Relaxed structures: As2Se3

In As2Se3, every Se atom was replaced by S or Te. Each began in the structure of As2Se3, and the atoms and the lattice relaxed within its symmetry.

As2Se3 (C2/m), relaxed in RPBE+D3 (VASP):
{"group": "C2/m", "cell": {"a": 13.811, "b": 3.78, "c": 9.524, "beta": 94.66}, "sites": [["As", "4i", 0.1196, 0.5, 0.4407], ["As", "4i", 0.2034, 0, 0.1386], ["Se", "4i", 0.0369, 0, 0.2944], ["Se", "4i", 0.1302, 0.5, 0.9686], ["Se", "4i", 0.2243, 0, 0.6644]]}

As2Se3 (C2/m), relaxed in vdW-DF-cx (SIESTA):
{"group": "C2/m", "cell": {"a": 13.325, "b": 3.788, "c": 9.353, "beta": 96.09}, "sites": [["As", "4i", 0.1139, 0.5, 0.4476], ["As", "4i", 0.1973, 0, 0.1372], ["Se", "4i", 0.0279, 0, 0.288], ["Se", "4i", 0.1229, 0.5, 0.96], ["Se", "4i", 0.2215, 0, 0.6592]]}

As2S3 (C2/m), relaxed in PBE+D3(BJ) (GPAW):
{"group": "C2/m", "cell": {"a": 12.816, "b": 3.576, "c": 8.944, "beta": 95.98}, "sites": [["As", "4i", 0.1159, 0.5, 0.445], ["As", "4i", 0.2001, 0, 0.1375], ["S", "4i", 0.0344, 0, 0.2926], ["S", "4i", 0.1294, 0.5, 0.9652], ["S", "4i", 0.2263, 0, 0.6583]]}

As2S3 (C2/m), relaxed in RPBE+D3 (VASP):
{"group": "C2/m", "cell": {"a": 13.52, "b": 3.601, "c": 9.258, "beta": 95.31}, "sites": [["As", "4i", 0.1162, 0.5, 0.434], ["As", "4i", 0.2039, 0, 0.1343], ["S", "4i", 0.0355, 0, 0.2985], ["S", "4i", 0.1384, 0.5, 0.9585], ["S", "4i", 0.2354, 0, 0.6687]]}

As2Te3 (C2/m), relaxed in RPBE+D3 (VASP):
{"group": "C2/m", "cell": {"a": 14.726, "b": 4.059, "c": 10.018, "beta": 94.5}, "sites": [["As", "4i", 0.1204, 0.5, 0.4459], ["As", "4i", 0.2034, 0, 0.1418], ["Te", "4i", 0.0362, 0, 0.2939], ["Te", "4i", 0.1276, 0.5, 0.9688], ["Te", "4i", 0.2199, 0, 0.6637]]}

As2Te3 (C2/m), relaxed in vdW-DF-cx (SIESTA):
{"group": "C2/m", "cell": {"a": 14.201, "b": 4.076, "c": 9.797, "beta": 96.12}, "sites": [["As", "4i", 0.1126, 0.5, 0.451], ["As", "4i", 0.198, 0, 0.1401], ["Te", "4i", 0.0257, 0, 0.285], ["Te", "4i", 0.1204, 0.5, 0.9578], ["Te", "4i", 0.2187, 0, 0.6593]]}

As2S3 (C2/m), held on the lattice of As2Se3, relaxed in PBE+D3(BJ) (GPAW):
{"group": "C2/m", "cell": {"a": 13.213, "b": 3.747, "c": 9.264, "beta": 96.08}, "sites": [["As", "4i", 0.1235, 0.5, 0.4355], ["As", "4i", 0.2057, 0, 0.1388], ["S", "4i", 0.0457, 0, 0.2927], ["S", "4i", 0.1343, 0.5, 0.9812], ["S", "4i", 0.224, 0, 0.6593]]}

As2S3 (C2/m), held on the lattice of As2Se3, relaxed in RPBE+D3 (VASP):
{"group": "C2/m", "cell": {"a": 13.81, "b": 3.781, "c": 9.524, "beta": 94.68}, "sites": [["As", "4i", 0.1198, 0.5, 0.4252], ["As", "4i", 0.2064, 0, 0.1319], ["S", "4i", 0.0399, 0, 0.3037], ["S", "4i", 0.142, 0.5, 0.9652], ["S", "4i", 0.2369, 0, 0.6787]]}
